Relaxed structures: Al4CO4

In Al4CO4, a fraction x of the O atoms was replaced by S. Every composition used one cell of 18 atoms with 8 of these sites, and the atoms and the lattice relaxed.

Al4CO4 (Cmc21), relaxed in rMS-RPBEl (VASP):
{"group": "Cmc2_1", "cell": {"a": 5.787, "b": 8.635, "c": 9.179}, "sites": [["Al", "4a", 0, 0.0629, 0.9993], ["Al", "4a", 0, 0.3981, 0.9194], ["Al", "8b", 0.2288, 0.3372, 0.2088], ["C", "4a", 0, 0.1953, 0.8244], ["O", "4a", 0, 0.197, 0.1538], ["O", "4a", 0, 0.4426, 0.2986], ["O", "8b", 0.2443, 0.0645, 0.5331]]}

Al4CSO3 (Cmc21), relaxed in PBEsol (our DFT code):
{"group": "Cmc2_1", "cell": {"a": 5.861, "b": 9.01, "c": 9.22}, "sites": [["Al", "4a", 0, 0.0261, 0.9784], ["Al", "4a", 0, 0.3751, 0.9099], ["Al", "8b", 0.2366, 0.3633, 0.2136], ["C", "4a", 0, 0.1752, 0.8291], ["O", "4a", 0, 0.4712, 0.2851], ["O", "8b", 0.2497, 0.0841, 0.5237], ["S", "4a", 0, 0.1569, 0.2021]]}

Al4CSO3 (Cmc21), relaxed in r2SCAN (our DFT code):
{"group": "Cmc2_1", "cell": {"a": 5.838, "b": 9.034, "c": 9.207}, "sites": [["Al", "4a", 0, 0.0278, 0.9794], ["Al", "4a", 0, 0.3756, 0.9096], ["Al", "8b", 0.2365, 0.3635, 0.2136], ["C", "4a", 0, 0.1754, 0.8292], ["O", "4a", 0, 0.4717, 0.2847], ["O", "8b", 0.2495, 0.083, 0.524], ["S", "4a", 0, 0.1592, 0.201]]}

Al4CSO3 (Cmc21), relaxed in LDA (VASP):
{"group": "Cmc2_1", "cell": {"a": 5.825, "b": 8.956, "c": 9.149}, "sites": [["Al", "4a", 0, 0.0258, 0.9782], ["Al", "4a", 0, 0.3754, 0.9096], ["Al", "8b", 0.2364, 0.3625, 0.2136], ["C", "4a", 0, 0.1755, 0.8292], ["O", "4a", 0, 0.4708, 0.285], ["O", "8b", 0.2499, 0.0842, 0.5236], ["S", "4a", 0, 0.156, 0.2027]]}

Al4CS2O2 (Cmc21), unstable to distortion according to a learned potential, relaxed in PBEsol (our DFT code):
{"group": "Cmc2_1", "cell": {"a": 6.349, "b": 9.422, "c": 9.821}, "sites": [["Al", "4a", 0, 0.1195, 0.9973], ["Al", "4a", 0, 0.4139, 0.8852], ["Al", "8b", 0.2209, 0.3212, 0.2266], ["C", "4a", 0, 0.2181, 0.8174], ["O", "4a", 0, 0.208, 0.1607], ["O", "4a", 0, 0.4175, 0.305], ["S", "8b", 0.2371, 0.0544, 0.5302]]}

Al4CS2O2 (Cmc21), unstable to distortion according to a learned potential, relaxed in r2SCAN (our DFT code):
{"group": "Cmc2_1", "cell": {"a": 6.346, "b": 9.429, "c": 9.816}, "sites": [["Al", "4a", 0, 0.1194, 0.9973], ["Al", "4a", 0, 0.4146, 0.885], ["Al", "8b", 0.2205, 0.3213, 0.2263], ["C", "4a", 0, 0.2189, 0.8177], ["O", "4a", 0, 0.2092, 0.1595], ["O", "4a", 0, 0.4175, 0.3046], ["S", "8b", 0.239, 0.052, 0.5312]]}

Al4CS2O2 (Cmc21), unstable to distortion according to a learned potential, relaxed in LDA (VASP):
{"group": "Cmc2_1", "cell": {"a": 6.312, "b": 9.359, "c": 9.758}, "sites": [["Al", "4a", 0, 0.1193, 0.9968], ["Al", "4a", 0, 0.4144, 0.8851], ["Al", "8b", 0.221, 0.3204, 0.2267], ["C", "4a", 0, 0.2186, 0.8173], ["O", "4a", 0, 0.2082, 0.16], ["O", "4a", 0, 0.4167, 0.3051], ["S", "8b", 0.2376, 0.0538, 0.5307]]}

Al4CS2O2 (Cmc21), unstable to distortion according to a learned potential, relaxed in r2SCAN+rVV10 (our DFT code):
{"group": "Cmc2_1", "cell": {"a": 6.345, "b": 9.39, "c": 9.791}, "sites": [["Al", "4a", 0, 0.1188, 0.997], ["Al", "4a", 0, 0.4149, 0.8847], ["Al", "8b", 0.2204, 0.3201, 0.2266], ["C", "4a", 0, 0.2188, 0.8174], ["O", "4a", 0, 0.2075, 0.1601], ["O", "4a", 0, 0.4164, 0.305], ["S", "8b", 0.2388, 0.053, 0.5309]]}

Al4CS2O2 (Cmc21), unstable to distortion according to a learned potential, relaxed in rMS-RPBEl (VASP):
{"group": "Cmc2_1", "cell": {"a": 6.391, "b": 9.51, "c": 9.918}, "sites": [["Al", "4a", 0, 0.1196, 0.9979], ["Al", "4a", 0, 0.4135, 0.8862], ["Al", "8b", 0.2206, 0.3232, 0.2259], ["C", "4a", 0, 0.218, 0.8179], ["O", "4a", 0, 0.2101, 0.1597], ["O", "4a", 0, 0.4193, 0.3042], ["S", "8b", 0.2382, 0.0525, 0.5307]]}

Al8C2S7O (Cm), relaxed in LDA (VASP):
{"group": "Cm", "cell": {"a": 9.837, "b": 6.651, "c": 9.906, "beta": 95.03}, "sites": [["Al", "2a", 0.0901, 0, 0.9902], ["Al", "2a", 0.1106, 0.5, 0.3913], ["Al", "2a", 0.3783, 0, 0.9188], ["Al", "2a", 0.413, 0.5, 0.4682], ["Al", "4b", 0.1746, 0.2446, 0.7203], ["Al", "4b", 0.3011, 0.2304, 0.2181], ["C", "2a", 0.1942, 0, 0.8305], ["C", "2a", 0.2792, 0.5, 0.302], ["O", "2a", 0.2126, 0, 0.1368], ["S", "2a", 0.0346, 0.5, 0.7705], ["S", "2a", 0.3402, 0.5, 0.6884], ["S", "2a", 0.3814, 0, 0.3732], ["S", "4b", 0.1027, 0.2092, 0.4995], ["S", "4b", 0.4545, 0.2498, 0.0564]]}

Al4CS4 (Cmc21), relaxed in LDA (VASP):
{"group": "Cmc2_1", "cell": {"a": 6.777, "b": 9.963, "c": 10.246}, "sites": [["Al", "4a", 0, 0.0667, 0.9748], ["Al", "4a", 0, 0.3595, 0.9076], ["Al", "8b", 0.2475, 0.1742, 0.7231], ["C", "4a", 0, 0.1864, 0.8217], ["S", "4a", 0, 0.1618, 0.1818], ["S", "4a", 0, 0.4365, 0.318], ["S", "8b", 0.2196, 0.1052, 0.5146]]}

Al4CS4 (Cmc21), relaxed in r2SCAN+rVV10 (our DFT code):
{"group": "Cmc2_1", "cell": {"a": 6.798, "b": 10.035, "c": 10.347}, "sites": [["Al", "4a", 0, 0.0665, 0.9756], ["Al", "4a", 0, 0.3593, 0.9071], ["Al", "8b", 0.247, 0.1736, 0.7232], ["C", "4a", 0, 0.1861, 0.8228], ["S", "4a", 0, 0.1627, 0.1815], ["S", "4a", 0, 0.4402, 0.3129], ["S", "8b", 0.2227, 0.1025, 0.5164]]}

Al4CS4 (Cmc21), relaxed in rMS-RPBEl (VASP):
{"group": "Cmc2_1", "cell": {"a": 6.841, "b": 10.172, "c": 10.492}, "sites": [["Al", "4a", 0, 0.0687, 0.9759], ["Al", "4a", 0, 0.3595, 0.9081], ["Al", "8b", 0.2472, 0.1709, 0.7227], ["C", "4a", 0, 0.1869, 0.8227], ["S", "4a", 0, 0.1685, 0.1782], ["S", "4a", 0, 0.4411, 0.313], ["S", "8b", 0.2239, 0.0982, 0.5179]]}
